Relaxed structures: Ga3Al2P3Sb2

Biaxial strain was applied to Ga3Al2P3Sb2 in the (001) plane. Positive strain is tensile. Indices refer to the conventional cell of the ordered crystal (Imm2). The atoms and the rest of the lattice relaxed, so that the only stress is the imposed one.

Ga3Al2P3Sb2 (Imm2), relaxed in r2SCAN:
{"group": "Imm2", "cell": {"a": 4.055, "b": 20.344, "c": 5.695}, "sites": [["Al", "4d", 0, 0.0903, 0.0201], ["Ga", "2b", 0, 0.5, 0.0173], ["Ga", "4d", 0, 0.3104, 0.9693], ["P", "2a", 0, 0, 0.7533], ["P", "4d", 0, 0.4092, 0.7503], ["Sb", "4d", 0, 0.1965, 0.75]]}

Ga3Al2P3Sb2 (Imm2), relaxed in r2SCAN+D3(BJ):
{"group": "Imm2", "cell": {"a": 4.036, "b": 20.249, "c": 5.667}, "sites": [["Al", "4d", 0, 0.0903, 0.9798], ["Ga", "2b", 0, 0.5, 0.9823], ["Ga", "4d", 0, 0.3105, 0.0311], ["P", "2a", 0, 0, 0.247], ["P", "4d", 0, 0.4093, 0.2498], ["Sb", "4d", 0, 0.1965, 0.2497]]}

Ga3Al2P3Sb2 (Imm2), -1% biaxial strain in the (001) plane, relaxed in r2SCAN:
{"group": "Imm2", "cell": {"a": 4.014, "b": 20.14, "c": 5.747}, "sites": [["Al", "4d", 0, 0.4097, 0.0203], ["Ga", "2a", 0, 0, 0.0178], ["Ga", "4d", 0, 0.1897, 0.9688], ["P", "2b", 0, 0.5, 0.7534], ["P", "4d", 0, 0.0907, 0.7508], ["Sb", "4d", 0, 0.3036, 0.7495]]}

Ga3Al2P3Sb2 (Imm2), -1% biaxial strain in the (001) plane, relaxed in PBEsol:
{"group": "Imm2", "cell": {"a": 4.005, "b": 20.079, "c": 5.731}, "sites": [["Al", "4d", 0, 0.0902, 0.0205], ["Ga", "2b", 0, 0.5, 0.0188], ["Ga", "4d", 0, 0.3106, 0.9683], ["P", "2a", 0, 0, 0.7523], ["P", "4d", 0, 0.4097, 0.7508], ["Sb", "4d", 0, 0.1965, 0.7498]]}

Ga3Al2P3Sb2 (Imm2), -1% biaxial strain in the (001) plane, relaxed in r2SCAN+D3(BJ):
{"group": "Imm2", "cell": {"a": 3.995, "b": 20.047, "c": 5.72}, "sites": [["Al", "4d", 0, 0.4097, 0.9796], ["Ga", "2a", 0, 0, 0.9817], ["Ga", "4d", 0, 0.1896, 0.0316], ["P", "2b", 0, 0.5, 0.247], ["P", "4d", 0, 0.0906, 0.2493], ["Sb", "4d", 0, 0.3037, 0.2502]]}

Ga3Al2P3Sb2 (Imm2), -2% biaxial strain in the (001) plane, relaxed in r2SCAN:
{"group": "Imm2", "cell": {"a": 3.973, "b": 19.937, "c": 5.797}, "sites": [["Al", "4d", 0, 0.0904, 0.0204], ["Ga", "2b", 0, 0.5, 0.0183], ["Ga", "4d", 0, 0.3102, 0.9684], ["P", "2a", 0, 0, 0.7534], ["P", "4d", 0, 0.4094, 0.7512], ["Sb", "4d", 0, 0.1962, 0.7491]]}

Ga3Al2P3Sb2 (Imm2), -2% biaxial strain in the (001) plane, relaxed in PBEsol:
{"group": "Imm2", "cell": {"a": 3.964, "b": 19.876, "c": 5.784}, "sites": [["Al", "4d", 0, 0.0902, 0.0207], ["Ga", "2b", 0, 0.5, 0.0194], ["Ga", "4d", 0, 0.3105, 0.9678], ["P", "2a", 0, 0, 0.7524], ["P", "4d", 0, 0.4098, 0.7513], ["Sb", "4d", 0, 0.1963, 0.7493]]}

Ga3Al2P3Sb2 (Imm2), -2% biaxial strain in the (001) plane, relaxed in r2SCAN+D3(BJ):
{"group": "Imm2", "cell": {"a": 3.955, "b": 19.844, "c": 5.771}, "sites": [["Al", "4d", 0, 0.0903, 0.9794], ["Ga", "2b", 0, 0.5, 0.9813], ["Ga", "4d", 0, 0.3103, 0.032], ["P", "2a", 0, 0, 0.247], ["P", "4d", 0, 0.4095, 0.2488], ["Sb", "4d", 0, 0.1962, 0.2506]]}

Ga3Al2P3Sb2 (Imm2), -3% biaxial strain in the (001) plane, relaxed in r2SCAN:
{"group": "Imm2", "cell": {"a": 3.933, "b": 19.734, "c": 5.848}, "sites": [["Al", "4d", 0, 0.0904, 0.9794], ["Ga", "2b", 0, 0.5, 0.9812], ["Ga", "4d", 0, 0.3101, 0.032], ["P", "2a", 0, 0, 0.2466], ["P", "4d", 0, 0.4095, 0.2484], ["Sb", "4d", 0, 0.196, 0.2513]]}

Ga3Al2P3Sb2 (Imm2), -3% biaxial strain in the (001) plane, relaxed in PBEsol:
{"group": "Imm2", "cell": {"a": 3.924, "b": 19.673, "c": 5.837}, "sites": [["Al", "4d", 0, 0.4098, 0.9791], ["Ga", "2a", 0, 0, 0.9801], ["Ga", "4d", 0, 0.1897, 0.0327], ["P", "2b", 0, 0.5, 0.2475], ["P", "4d", 0, 0.09, 0.2482], ["Sb", "4d", 0, 0.3039, 0.2512]]}

Ga3Al2P3Sb2 (Imm2), -3% biaxial strain in the (001) plane, relaxed in r2SCAN+D3(BJ):
{"group": "Imm2", "cell": {"a": 3.915, "b": 19.642, "c": 5.822}, "sites": [["Al", "4d", 0, 0.0903, 0.0208], ["Ga", "2b", 0, 0.5, 0.0192], ["Ga", "4d", 0, 0.3101, 0.9676], ["P", "2a", 0, 0, 0.753], ["P", "4d", 0, 0.4097, 0.7516], ["Sb", "4d", 0, 0.196, 0.7489]]}

Ga3Al2P3Sb2 (Imm2), -3% biaxial strain in the (001) plane, other dimensions held, relaxed in r2SCAN:
{"group": "Imm2", "cell": {"a": 3.933, "b": 19.734, "c": 5.696}, "sites": [["Al", "4d", 0, 0.4097, 0.0209], ["Ga", "2a", 0, 0, 0.0195], ["Ga", "4d", 0, 0.1896, 0.9673], ["P", "2b", 0, 0.5, 0.7525], ["P", "4d", 0, 0.0903, 0.7509], ["Sb", "4d", 0, 0.3038, 0.7499]]}

Ga3Al2P3Sb2 (Imm2), -3% biaxial strain in the (001) plane, other dimensions held, relaxed in PBEsol:
{"group": "Imm2", "cell": {"a": 3.924, "b": 19.673, "c": 5.676}, "sites": [["Al", "4d", 0, 0.0902, 0.0211], ["Ga", "2b", 0, 0.5, 0.0208], ["Ga", "4d", 0, 0.3107, 0.9666], ["P", "2a", 0, 0, 0.7516], ["P", "4d", 0, 0.4102, 0.7509], ["Sb", "4d", 0, 0.1963, 0.7502]]}

Ga3Al2P3Sb2 (Imm2), -3% biaxial strain in the (001) plane, other dimensions held, relaxed in r2SCAN+D3(BJ):
{"group": "Imm2", "cell": {"a": 3.915, "b": 19.642, "c": 5.667}, "sites": [["Al", "4d", 0, 0.0902, 0.021], ["Ga", "2b", 0, 0.5, 0.02], ["Ga", "4d", 0, 0.3105, 0.9668], ["P", "2a", 0, 0, 0.7522], ["P", "4d", 0, 0.4099, 0.7508], ["Sb", "4d", 0, 0.1962, 0.7502]]}
